Relaxed structures: C20H16

Hydrostatic pressure was applied to C20H16. The atoms and the lattice relaxed at each pressure.

C20H16 (P-1), at 3 GPa, relaxed in rVV10 (our DFT code):
{"group": "P-1", "cell": {"a": 7.173, "b": 7.328, "c": 11.735, "alpha": 79.92, "beta": 72.94, "gamma": 75.3}, "sites": [["C", "2i", 0.0386, 0.7514, 0.6154], ["C", "2i", 0.0437, 0.9113, 0.6634], ["C", "2i", 0.1251, 0.724, 0.9545], ["C", "2i", 0.1271, 0.0031, 0.2382], ["C", "2i", 0.143, 0.7177, 0.4976], ["C", "2i", 0.189, 0.0167, 0.5979], ["C", "2i", 0.2096, 0.1775, 0.6416], ["C", "2i", 0.2107, 0.5355, 0.0149], ["C", "2i", 0.2306, 0.3181, 0.6738], ["C", "2i", 0.2375, 0.5196, 0.1297], ["C", "2i", 0.2563, 0.8455, 0.4246], ["C", "2i", 0.2826, 0.8582, 0.9053], ["C", "2i", 0.2937, 0.9815, 0.4797], ["C", "2i", 0.3026, 0.3797, 0.949], ["C", "2i", 0.3039, 0.8671, 0.2899], ["C", "2i", 0.3889, 0.3764, 0.1653], ["C", "2i", 0.4344, 0.379, 0.2747], ["C", "2i", 0.4495, 0.2358, 0.9844], ["C", "2i", 0.4763, 0.3773, 0.3679], ["C", "2i", 0.4888, 0.7569, 0.9145], ["H", "2i", 0.0065, 0.1999, 0.9836], ["H", "2i", 0.0663, 0.3366, 0.3342], ["H", "2i", 0.0755, 0.9209, 0.1882], ["H", "2i", 0.0774, 0.7007, 0.8787], ["H", "2i", 0.1197, 0.6027, 0.4594], ["H", "2i", 0.1539, 0.6292, 0.1884], ["H", "2i", 0.1888, 0.1144, 0.1744], ["H", "2i", 0.2328, 0.979, 0.9585], ["H", "2i", 0.2555, 0.4444, 0.6953], ["H", "2i", 0.2728, 0.3789, 0.8634], ["H", "2i", 0.2802, 0.9141, 0.8126], ["H", "2i", 0.3389, 0.7283, 0.2573], ["H", "2i", 0.3883, 0.0769, 0.4264], ["H", "2i", 0.4373, 0.9277, 0.2532], ["H", "2i", 0.4675, 0.8739, 0.0737], ["H", "2i", 0.4911, 0.6335, 0.5475]]}

C20H16 (P-1), at 4.5 GPa, relaxed in HSE06+D3 (VASP):
{"group": "P-1", "cell": {"a": 7.097, "b": 7.224, "c": 11.578, "alpha": 80.04, "beta": 72.76, "gamma": 75.35}, "sites": [["C", "2i", 0.0366, 0.7506, 0.6156], ["C", "2i", 0.0419, 0.9111, 0.6641], ["C", "2i", 0.126, 0.7228, 0.9528], ["C", "2i", 0.1289, 0.0022, 0.2367], ["C", "2i", 0.141, 0.7169, 0.4969], ["C", "2i", 0.1883, 0.0158, 0.5984], ["C", "2i", 0.209, 0.1784, 0.6426], ["C", "2i", 0.2117, 0.5344, 0.0143], ["C", "2i", 0.2295, 0.3197, 0.675], ["C", "2i", 0.237, 0.5194, 0.1298], ["C", "2i", 0.2552, 0.8451, 0.4237], ["C", "2i", 0.2812, 0.8584, 0.9045], ["C", "2i", 0.2932, 0.9811, 0.4795], ["C", "2i", 0.3042, 0.3768, 0.9488], ["C", "2i", 0.3043, 0.8668, 0.2883], ["C", "2i", 0.3887, 0.3767, 0.1656], ["C", "2i", 0.4345, 0.3797, 0.276], ["C", "2i", 0.4512, 0.2335, 0.9848], ["C", "2i", 0.4771, 0.3768, 0.3694], ["C", "2i", 0.4876, 0.7574, 0.9139], ["H", "2i", 0.0079, 0.2012, 0.9857], ["H", "2i", 0.0696, 0.3373, 0.3338], ["H", "2i", 0.0757, 0.9198, 0.187], ["H", "2i", 0.0803, 0.697, 0.8763], ["H", "2i", 0.1168, 0.6018, 0.4583], ["H", "2i", 0.1525, 0.63, 0.1888], ["H", "2i", 0.1906, 0.1137, 0.1718], ["H", "2i", 0.2307, 0.9803, 0.9578], ["H", "2i", 0.2531, 0.4473, 0.6971], ["H", "2i", 0.2753, 0.3747, 0.8628], ["H", "2i", 0.2805, 0.9141, 0.8111], ["H", "2i", 0.3414, 0.727, 0.2552], ["H", "2i", 0.3885, 0.0771, 0.4259], ["H", "2i", 0.4381, 0.9281, 0.2522], ["H", "2i", 0.4644, 0.8771, 0.0736], ["H", "2i", 0.4878, 0.6348, 0.5461]]}

C20H16 (P-1), at 4.5 GPa, relaxed in r2SCAN+D3(BJ) (our DFT code):
{"group": "P-1", "cell": {"a": 7.037, "b": 7.207, "c": 11.55, "alpha": 80.05, "beta": 72.83, "gamma": 75.37}, "sites": [["C", "2i", 0.0364, 0.7489, 0.6154], ["C", "2i", 0.0435, 0.9093, 0.6642], ["C", "2i", 0.1235, 0.7231, 0.9509], ["C", "2i", 0.1273, 0.0037, 0.2355], ["C", "2i", 0.1409, 0.715, 0.4961], ["C", "2i", 0.1905, 0.0153, 0.5974], ["C", "2i", 0.2098, 0.5345, 0.0131], ["C", "2i", 0.211, 0.1785, 0.6409], ["C", "2i", 0.231, 0.3211, 0.6732], ["C", "2i", 0.2347, 0.5207, 0.1292], ["C", "2i", 0.2566, 0.8433, 0.4225], ["C", "2i", 0.2807, 0.8602, 0.9026], ["C", "2i", 0.2956, 0.98, 0.478], ["C", "2i", 0.3043, 0.3764, 0.9473], ["C", "2i", 0.3056, 0.8656, 0.2868], ["C", "2i", 0.3872, 0.3773, 0.1661], ["C", "2i", 0.4339, 0.3808, 0.2762], ["C", "2i", 0.452, 0.2322, 0.9844], ["C", "2i", 0.4776, 0.378, 0.3699], ["C", "2i", 0.4882, 0.7585, 0.9132], ["H", "2i", 0.0116, 0.2007, 0.9877], ["H", "2i", 0.0705, 0.3392, 0.3336], ["H", "2i", 0.0724, 0.9218, 0.1859], ["H", "2i", 0.0785, 0.6969, 0.8739], ["H", "2i", 0.1157, 0.5999, 0.4574], ["H", "2i", 0.1492, 0.632, 0.1878], ["H", "2i", 0.1901, 0.1153, 0.1709], ["H", "2i", 0.2292, 0.982, 0.9564], ["H", "2i", 0.2551, 0.4495, 0.6945], ["H", "2i", 0.2758, 0.374, 0.8608], ["H", "2i", 0.2804, 0.9154, 0.8089], ["H", "2i", 0.3418, 0.7261, 0.253], ["H", "2i", 0.3914, 0.0761, 0.4239], ["H", "2i", 0.4403, 0.9273, 0.2507], ["H", "2i", 0.4627, 0.8794, 0.0734], ["H", "2i", 0.488, 0.634, 0.5451]]}
